Relaxed structures: ScTiNi2

The amount of Pt in ScTiNi2 was varied, by putting it in place of one Ni atom in cells of 32, 16 and 8 atoms. In each cell the atoms and the lattice relaxed.

ScTiNi2 (P4/mmm), relaxed in LDA (VASP):
{"group": "P4/mmm", "cell": {"a": 2.982, "c": 6.206}, "sites": [["Ni", "2h", 0.5, 0.5, 0.2852], ["Sc", "1a", 0, 0, 0], ["Ti", "1b", 0, 0, 0.5]]}

ScTiNi2 (P4/mmm), relaxed in SCAN (VASP):
{"group": "P4/mmm", "cell": {"a": 3.016, "c": 6.321}, "sites": [["Ni", "2h", 0.5, 0.5, 0.288], ["Sc", "1a", 0, 0, 0], ["Ti", "1b", 0, 0, 0.5]]}

ScTiNi2 (P4/mmm), relaxed in HISS (our DFT code):
{"group": "P4/mmm", "cell": {"a": 3.006, "c": 6.418}, "sites": [["Ni", "2h", 0.5, 0.5, 0.2931], ["Sc", "1a", 0, 0, 0], ["Ti", "1b", 0, 0, 0.5]]}

ScTiNi2 (P4/mmm), relaxed in HSE06 (our DFT code):
{"group": "P4/mmm", "cell": {"a": 3.022, "c": 6.398}, "sites": [["Ni", "2h", 0.5, 0.5, 0.2914], ["Sc", "1a", 0, 0, 0], ["Ti", "1b", 0, 0, 0.5]]}

Pt substituting for Ni in ScTiNi2 (P4/mmm), 6.25% Pt, relaxed in r2SCAN (our DFT code):
{"group": "I4mm", "cell": {"a": 8.6, "c": 12.741}, "sites": [["Ni", "2a", 0, 0, 0.3584], ["Ni", "2a", 0, 0, 0.6436], ["Ni", "2a", 0, 0, 0.8628], ["Ni", "4b", 0, 0.5, 0.1466], ["Ni", "4b", 0, 0.5, 0.353], ["Ni", "8c", 0.2494, 0.2494, 0.146], ["Ni", "8c", 0.2499, 0.2499, 0.8554], ["Pt", "2a", 0, 0, 0.1284], ["Sc", "8d", 0, 0.2482, 0.5009], ["Sc", "8d", 0, 0.2575, 0.9976], ["Ti", "8d", 0, 0.249, 0.7491], ["Ti", "8d", 0, 0.2542, 0.2529]]}

Pt substituting for Ni in ScTiNi2 (P4/mmm), 6.25% Pt, relaxed in PBEsol (our DFT code):
{"group": "I4mm", "cell": {"a": 8.554, "c": 12.609}, "sites": [["Ni", "2a", 0, 0, 0.3599], ["Ni", "2a", 0, 0, 0.6423], ["Ni", "2a", 0, 0, 0.8631], ["Ni", "4b", 0, 0.5, 0.1455], ["Ni", "4b", 0, 0.5, 0.3544], ["Ni", "8c", 0.2487, 0.2487, 0.1444], ["Ni", "8c", 0.2497, 0.2497, 0.8566], ["Pt", "2a", 0, 0, 0.1291], ["Sc", "8d", 0, 0.2484, 0.501], ["Sc", "8d", 0, 0.2571, 0.9975], ["Ti", "8d", 0, 0.2488, 0.749], ["Ti", "8d", 0, 0.2541, 0.253]]}

Pt substituting for Ni in ScTiNi2 (P4/mmm), 6.25% Pt, relaxed in HISS (our DFT code):
{"group": "I4mm", "cell": {"a": 8.563, "c": 12.763}, "sites": [["Ni", "2a", 0, 0, 0.3544], ["Ni", "2a", 0, 0, 0.6502], ["Ni", "2a", 0, 0, 0.8701], ["Ni", "4b", 0, 0.5, 0.1483], ["Ni", "4b", 0, 0.5, 0.3516], ["Ni", "8c", 0.2472, 0.2472, 0.1473], ["Ni", "8c", 0.2484, 0.2484, 0.353], ["Pt", "2a", 0, 0, 0.1269], ["Sc", "8d", 0, 0.247, 0.5006], ["Sc", "8d", 0, 0.2586, 0.9977], ["Ti", "8d", 0, 0.2503, 0.7487], ["Ti", "8d", 0, 0.255, 0.2524]]}

Pt substituting for Ni in ScTiNi2 (P4/mmm), 6.25% Pt, relaxed in HSE06 (our DFT code):
{"group": "I4mm", "cell": {"a": 8.597, "c": 12.764}, "sites": [["Ni", "2a", 0, 0, 0.3562], ["Ni", "2a", 0, 0, 0.647], ["Ni", "2a", 0, 0, 0.8685], ["Ni", "4b", 0, 0.5, 0.1475], ["Ni", "4b", 0, 0.5, 0.352], ["Ni", "8c", 0.2482, 0.2482, 0.1475], ["Ni", "8c", 0.2491, 0.2491, 0.3535], ["Pt", "2a", 0, 0, 0.1267], ["Sc", "8d", 0, 0.2474, 0.5006], ["Sc", "8d", 0, 0.2582, 0.9976], ["Ti", "8d", 0, 0.2499, 0.749], ["Ti", "8d", 0, 0.2548, 0.2525]]}

Pt substituting for Ni in ScTiNi2 (P4/mmm), 12.5% Pt, relaxed in r2SCAN (our DFT code):
{"group": "I4mm", "cell": {"a": 6.124, "c": 12.691}, "sites": [["Ni", "2a", 0, 0, 0.1123], ["Ni", "2a", 0, 0, 0.6011], ["Ni", "2a", 0, 0, 0.8984], ["Ni", "4b", 0, 0.5, 0.1065], ["Ni", "4b", 0, 0.5, 0.399], ["Pt", "2a", 0, 0, 0.3761], ["Sc", "8c", 0.2446, 0.2446, 0.7482], ["Ti", "8c", 0.2463, 0.2463, 0.002]]}

Pt substituting for Ni in ScTiNi2 (P4/mmm), 12.5% Pt, relaxed in PBEsol (our DFT code):
{"group": "I4mm", "cell": {"a": 6.09, "c": 12.561}, "sites": [["Ni", "2a", 0, 0, 0.1148], ["Ni", "2a", 0, 0, 0.6022], ["Ni", "2a", 0, 0, 0.8976], ["Ni", "4b", 0, 0.5, 0.1071], ["Ni", "4b", 0, 0.5, 0.397], ["Pt", "2a", 0, 0, 0.3764], ["Sc", "8c", 0.2445, 0.2445, 0.7482], ["Ti", "8c", 0.2462, 0.2462, 0.002]]}

Pt substituting for Ni in ScTiNi2 (P4/mmm), 12.5% Pt, relaxed in HISS (our DFT code):
{"group": "I4mm", "cell": {"a": 6.133, "c": 12.548}, "sites": [["Ni", "2a", 0, 0, 0.1225], ["Ni", "2a", 0, 0, 0.5962], ["Ni", "2a", 0, 0, 0.9042], ["Ni", "4b", 0, 0.5, 0.104], ["Ni", "4b", 0, 0.5, 0.3993], ["Pt", "2a", 0, 0, 0.3727], ["Sc", "8c", 0.2433, 0.2433, 0.748], ["Ti", "8c", 0.2468, 0.2468, 0.0015]]}

Pt substituting for Ni in ScTiNi2 (P4/mmm), 12.5% Pt, relaxed in HSE06 (our DFT code):
{"group": "I4mm", "cell": {"a": 6.154, "c": 12.566}, "sites": [["Ni", "2a", 0, 0, 0.1211], ["Ni", "2a", 0, 0, 0.5969], ["Ni", "2a", 0, 0, 0.9034], ["Ni", "4b", 0, 0.5, 0.105], ["Ni", "4b", 0, 0.5, 0.3992], ["Pt", "2a", 0, 0, 0.3724], ["Sc", "8c", 0.2435, 0.2435, 0.748], ["Ti", "8c", 0.2467, 0.2467, 0.0015]]}

Pt substituting for Ni in ScTiNi2 (P4/mmm), 25% Pt, relaxed in r2SCAN (our DFT code):
8
Lattice="-3.0551 3.0551 0 -3.0551 -3.0551 0 3.0551 0 6.5185" pbc="T T T"
Pt -1.528 -1.528 1.75
Ni -1.528 1.528 1.961
Ti -3.055 0 3.333
Ti 0 0 3.333
Ni -1.528 1.528 4.564
Ni -1.528 -1.528 4.683
Sc -3.055 0 6.484
Sc 0 0 6.484

Pt substituting for Ni in ScTiNi2 (P4/mmm), 25% Pt, relaxed in PBEsol (our DFT code):
8
Lattice="-3.0394 3.0394 0 -3.0394 -3.0394 0 3.0394 0 6.4439" pbc="T T T"
Pt -1.52 -1.52 1.728
Ni -1.52 1.52 1.915
Ti -3.039 0 3.293
Ti 0 0 3.293
Ni -1.52 1.52 4.537
Ni -1.52 -1.52 4.64
Sc -3.039 0 6.407
Sc 0 0 6.407

Pt substituting for Ni in ScTiNi2 (P4/mmm), 25% Pt, relaxed in LDA (VASP):
8
Lattice="-3.0058 3.0058 0 -3.0058 -3.0058 0 3.0058 0 6.3935" pbc="T T T"
Pt -1.503 -1.503 1.712
Ni -1.503 1.503 1.898
Ti -3.006 0 3.272
Ti 0 0 3.272
Ni -1.503 1.503 4.502
Ni -1.503 -1.503 4.61
Sc -3.006 0 6.351
Sc 0 0 6.351

Pt substituting for Ni in ScTiNi2 (P4/mmm), 25% Pt, relaxed in SCAN (VASP):
8
Lattice="-3.047 3.047 0 -3.047 -3.047 0 3.047 0 6.4543" pbc="T T T"
Pt -1.523 -1.523 1.746
Ni -1.523 1.523 1.92
Ti -3.047 0 3.292
Ti 0 0 3.292
Ni -1.523 1.523 4.532
Ni -1.523 -1.523 4.647
Sc -3.047 0 6.421
Sc 0 0 6.421

Pt substituting for Ni in ScTiNi2 (P4/mmm), 25% Pt, relaxed in HISS (our DFT code):
8
Lattice="-3.0313 3.0313 0 -3.0313 -3.0313 0 3.0313 0 6.5746" pbc="T T T"
Pt -1.516 -1.516 1.803
Ni -1.516 1.516 1.99
Ti -3.031 0 3.36
Ti 0 0 3.36
Ni -1.516 1.516 4.575
Ni -1.516 -1.516 4.704
Sc -3.031 0 6.541
Sc 0 0 6.541

Pt substituting for Ni in ScTiNi2 (P4/mmm), 25% Pt, relaxed in HSE06 (our DFT code):
8
Lattice="-3.0466 3.0466 0 -3.0466 -3.0466 0 3.0466 0 6.5606" pbc="T T T"
Pt -1.523 -1.523 1.779
Ni -1.523 1.523 1.993
Ti -3.047 0 3.351
Ti 0 0 3.351
Ni -1.523 1.523 4.568
Ni -1.523 -1.523 4.705
Sc -3.047 0 6.528
Sc 0 0 6.528
